Crystal record: RuRe3 (P21/m)

This crystal was modelled from WMo3 (P21/m; itself made from Mo by substitution) by replacing W by Ru, then replacing Mo by Re.

r2SCAN: meta-GGA DFT (VASP), gave the structure
PBEsol: plane-wave DFT (GPAW), relaxed for itself
PET-OMat-S: machine-learned potential, relaxed for itself
vdW-DF-cx: plane-wave DFT (Quantum ESPRESSO), at the r2SCAN geometry

Computing times, on virtual CPUs of a shared Intel Xeon server
Method | k-points | One run
r2SCAN (VASP) | 7×14×5 | not given
r2SCAN (GPAW) | 7×14×5 | 5.4 min on 8 CPUs
PBEsol (GPAW) | 7×14×5 | 2.6 min on 8 CPUs
vdW-DF-cx (Quantum ESPRESSO) | 7×14×5 | not given
r2SCAN+rVV10 (VASP) | 7×14×5 | not given
PET-OMat-S | n/a | under 1 s on 1 CPU
One run is the wall time to compute the 8-atom cell from scratch, at fixed geometry with those k-points, plus any analysis of its bands, orbitals and charges, which differs between methods.

The density of states is a broadened average over interpolated bands, and can be 20% or more from the value at the Fermi level itself.

Property | r2SCAN | PBEsol | PET-OMat-S | vdW-DF-cx
Formation energy (eV/atom) | 0.057 | 0.060 | 0.059 | n/a
Volume per atom (Å³) | 14.49 | 14.31 | 14.79 | n/a
Bulk modulus (GPa) | n/a | n/a | 322 | n/a
Density of states at E_F (states/eV per atom) | 0.82 | 0.89 | n/a | 0.89

It has no band gap in r2SCAN, and the states at the Fermi level are mainly Re d and Ru d.

At 0 K, PET-OMat-S finds no imaginary vibration in a supercell of 64 atoms. In r2SCAN it is unstable against its elements.

The crystal is monoclinic (P21/m). Its primitive cell in POSCAR format:
RuRe3
1.0
5.4721 0 -0.011
0 2.7278 0
-0.0007 0 7.7655
Re Ru
6 2
Direct
0.8684 0.75 0.6316
0.126 0.25 0.8781
0.874 0.75 0.1219
0.1316 0.25 0.3684
0.6221 0.25 0.375
0.3779 0.75 0.625
0.3715 0.75 0.1296
0.6285 0.25 0.8704